Relaxed structures: CV2

In CV2, one V atom in 18 was replaced by Sn or Au. All runs used one cell of 27 atoms, in which the atoms and the lattice relaxed.

CV2 (P-3m1), relaxed in vdW-DF3-opt1 (Quantum ESPRESSO):
{"group": "P-3m1", "cell": {"a": 2.866, "c": 4.483}, "sites": [["C", "1a", 0, 0, 0], ["V", "2d", "1/3", "2/3", 0.2555]]}

Sn substituting for V in CV2 (P-3m1), 1 in 18, relaxed in r2SCAN (our DFT code):
{"group": "R3m", "cell": {"a": 8.696, "c": 13.684}, "sites": [["C", "9b", 0.1032, 0.5516, 0.5508], ["C", "9b", 0.1107, 0.5554, 0.2207], ["C", "9b", 0.1109, 0.2219, 0.2233], ["Sn", "3a", 0, 0, 0.9932], ["V", "3a", 0, 0, 0.309], ["V", "3a", 0, 0, 0.6364], ["V", "9b", 0.2209, 0.1104, 0.8034], ["V", "9b", 0.2215, 0.443, 0.809], ["V", "9b", 0.2221, 0.4442, 0.1373], ["V", "18c", 0.0003, 0.3328, 0.638]]}

Sn substituting for V in CV2 (P-3m1), 1 in 18, relaxed in PBEsol (VASP):
{"group": "R3m", "cell": {"a": 8.65, "c": 13.618}, "sites": [["C", "9b", 0.1035, 0.5517, 0.5512], ["C", "9b", 0.1107, 0.5553, 0.2205], ["C", "9b", 0.1109, 0.2218, 0.2233], ["Sn", "3a", 0, 0, 0.9935], ["V", "3a", 0, 0, 0.3086], ["V", "3a", 0, 0, 0.6359], ["V", "9b", 0.2204, 0.1102, 0.8035], ["V", "9b", 0.2216, 0.4433, 0.8092], ["V", "9b", 0.222, 0.444, 0.1374], ["V", "18c", 0.0002, 0.3326, 0.6378]]}

Sn substituting for V in CV2 (P-3m1), 1 in 18, relaxed in vdW-DF3-opt1 (Quantum ESPRESSO):
{"group": "R3m", "cell": {"a": 8.664, "c": 13.628}, "sites": [["C", "9b", 0.1039, 0.5519, 0.5511], ["C", "9b", 0.1106, 0.5553, 0.2205], ["C", "9b", 0.1109, 0.2219, 0.2233], ["Sn", "3a", 0, 0, 0.9941], ["V", "3a", 0, 0, 0.3091], ["V", "3a", 0, 0, 0.6363], ["V", "9b", 0.2205, 0.1102, 0.8029], ["V", "9b", 0.2214, 0.4428, 0.8089], ["V", "9b", 0.222, 0.444, 0.1369], ["V", "18c", 0.0003, 0.3327, 0.6382]]}

Sn substituting for V in CV2 (P-3m1), 1 in 18, relaxed in r2SCAN+SOC (our DFT code):
{"group": "R3m", "cell": {"a": 8.696, "c": 13.677}, "sites": [["C", "9b", 0.103, 0.5515, 0.5508], ["C", "9b", 0.1107, 0.5554, 0.2207], ["C", "9b", 0.1109, 0.2219, 0.2233], ["Sn", "3a", 0, 0, 0.9931], ["V", "3a", 0, 0, 0.3089], ["V", "3a", 0, 0, 0.6364], ["V", "9b", 0.2208, 0.1104, 0.8035], ["V", "9b", 0.2215, 0.4431, 0.809], ["V", "9b", 0.2221, 0.4443, 0.1373], ["V", "18c", 0.0002, 0.3327, 0.638]]}

Au substituting for V in CV2 (P-3m1), 1 in 18, relaxed in r2SCAN (our DFT code):
{"group": "R3m", "cell": {"a": 8.682, "c": 13.589}, "sites": [["Au", "3a", 0, 0, 0.9864], ["C", "9b", 0.1006, 0.5503, 0.5481], ["C", "9b", 0.1092, 0.5546, 0.2218], ["C", "9b", 0.1104, 0.5552, 0.8914], ["V", "3a", 0, 0, 0.3106], ["V", "3a", 0, 0, 0.6369], ["V", "9b", 0.2164, 0.1082, 0.1406], ["V", "9b", 0.2216, 0.1108, 0.803], ["V", "9b", 0.2222, 0.1111, 0.4723], ["V", "18c", 0.0004, 0.331, 0.9724]]}

Au substituting for V in CV2 (P-3m1), 1 in 18, relaxed in PBEsol (VASP):
{"group": "R3m", "cell": {"a": 8.634, "c": 13.507}, "sites": [["Au", "3a", 0, 0, 0.9856], ["C", "9b", 0.1015, 0.5507, 0.5488], ["C", "9b", 0.1091, 0.5546, 0.2217], ["C", "9b", 0.1103, 0.5552, 0.8915], ["V", "3a", 0, 0, 0.3105], ["V", "3a", 0, 0, 0.6367], ["V", "9b", 0.2157, 0.1078, 0.1405], ["V", "9b", 0.2215, 0.1107, 0.8031], ["V", "9b", 0.222, 0.111, 0.4723], ["V", "18c", 0.0005, 0.3312, 0.9723]]}

Au substituting for V in CV2 (P-3m1), 1 in 18, relaxed in vdW-DF3-opt1 (Quantum ESPRESSO):
{"group": "R3m", "cell": {"a": 8.651, "c": 13.524}, "sites": [["Au", "3a", 0, 0, 0.9864], ["C", "9b", 0.1014, 0.5507, 0.5485], ["C", "9b", 0.1092, 0.5546, 0.2217], ["C", "9b", 0.1103, 0.5551, 0.8916], ["V", "3a", 0, 0, 0.311], ["V", "3a", 0, 0, 0.637], ["V", "9b", 0.216, 0.108, 0.1404], ["V", "9b", 0.2215, 0.1108, 0.8025], ["V", "9b", 0.2221, 0.111, 0.4719], ["V", "18c", 0.0005, 0.3311, 0.9727]]}

Au substituting for V in CV2 (P-3m1), 1 in 18, relaxed in r2SCAN+SOC (our DFT code):
{"group": "R3m", "cell": {"a": 8.681, "c": 13.581}, "sites": [["Au", "3a", 0, 0, 0.9861], ["C", "9b", 0.1008, 0.5504, 0.5483], ["C", "9b", 0.1092, 0.5546, 0.2219], ["C", "9b", 0.1104, 0.5552, 0.8913], ["V", "3a", 0, 0, 0.3105], ["V", "3a", 0, 0, 0.637], ["V", "9b", 0.2164, 0.1082, 0.1405], ["V", "9b", 0.2215, 0.1108, 0.8031], ["V", "9b", 0.2221, 0.1111, 0.4723], ["V", "18c", 0.0005, 0.3311, 0.9724]]}
